Tetragonal CrPt2Zn from first principles

This crystal was derived from CrPt2Ag (P4/mmm) by replacing Ag by Zn.

We optimised the atoms and lattice with plane-wave r2SCAN, keeping the symmetry. For comparison we relaxed it with the hybrid HSE06, PBEsol and the machine-learned potential SevenNet-l3i5.

Computing times, on virtual CPUs of a shared AMD EPYC server
Method | k-points | One run
r2SCAN | 10×10×10 | 2.6 min on 1 CPU
PBEsol | 10×10×10 | 80 s on 1 CPU
r2SCAN (second run) | 10×10×10 | 92 s on 1 CPU
HSE06 | 8×8×8 | 54 s on 16 CPUs
SevenNet-l3i5 | n/a | under 1 s on 1 CPU
PBEsol+DMFT (w2dynamics) | 20×20×8 | not given
One run is the wall time to compute the 8-atom cell from scratch, at fixed geometry with those k-points, plus any analysis of its bands, orbitals and charges, which differs between methods. DMFT's k-points and times are for primitive cells, which can have fewer atoms, and one run covers its bands and all the iterations of its loop.

r2SCAN tends to overstate a metal's moments. HSE06 tends to make a metal's bands too wide and its moments too large, so a GGA is often nearer to measurement. The density of states is a broadened average over interpolated bands, and can be 20% or more from the value at the Fermi level itself. Bulk CrPt2Zn was computed with one antiparallel order, which can lower its symmetry. At its relaxed geometry under PBEsol, the parallel order ends about 240 meV per magnetic atom higher, and no other order was tried. That test may not hold for r2SCAN, which finds much larger moments.

Formation energy (eV/atom): r2SCAN gives −0.517, HSE06 gives −0.587, PBEsol gives −0.402, SevenNet-l3i5 gives −0.347
Volume per atom (Å³): r2SCAN gives 14.30, HSE06 gives 14.50, PBEsol gives 13.78, SevenNet-l3i5 gives 14.47
Bulk modulus (GPa): r2SCAN gives 188, SevenNet-l3i5 gives 131
Density of states within 0.4 eV of E_F (states/eV per atom): r2SCAN gives 0.63, HSE06 gives 0.51, PBEsol gives 0.68
Shear modulus (GPa): r2SCAN gives 83, SevenNet-l3i5 gives 53
Debye temperature from elasticity (K): r2SCAN gives 325, SevenNet-l3i5 gives 262

It has no band gap in r2SCAN, and the states at the Fermi level are mainly Cr d and Pt d. It has none in HSE06 either. Dynamical mean-field theory (PBEsol+DMFT in w2dynamics; U = 4.5 eV and J = 0.7 eV on Cr d) describes the paramagnet at 600 K. Such results depend on U and J. The paramagnet is a bad metal, in which d electrons of Cr scatter too strongly to form quasiparticles, so it has no mass enhancement. It has unscreened d moments of up to 3.7 μB.

At 0 K, SevenNet-l3i5 finds it unstable, with imaginary vibration in a supercell of 32 atoms (down to 76i cm⁻¹).

The crystal is tetragonal, P4/mmm (No. 123), with a = 2.805 Å, c = 7.268 Å. Its sites are Cr 1a (0, 0, 0); Zn 1b (0, 0, 1/2); Pt 2h (1/2, 1/2, 0.254).